Relaxed structures: Ba2PbSnF8

In Ba2PbSnF8, every Ba atom was replaced by Ca or Sr. Each began in the structure of Ba2PbSnF8, and the atoms and the lattice relaxed within its symmetry.

Sr2PbSnF8 (P4mm), held on the lattice of Ba2PbSnF8, relaxed in PBE+D3(BJ) (GPAW):
{"group": "P4mm", "cell": {"a": 4.473, "c": 10.672}, "sites": [["F", "1a", 0, 0, 0.3427], ["F", "1b", 0.5, 0.5, 0.6509], ["F", "2c", 0, 0.5, 0.204], ["F", "2c", 0, 0.5, 0.4994], ["F", "2c", 0, 0.5, 0.7895], ["Pb", "1b", 0.5, 0.5, 0.8582], ["Sn", "1a", 0, 0, 0.151], ["Sr", "1a", 0, 0, 0.6134], ["Sr", "1b", 0.5, 0.5, 0.3978]]}
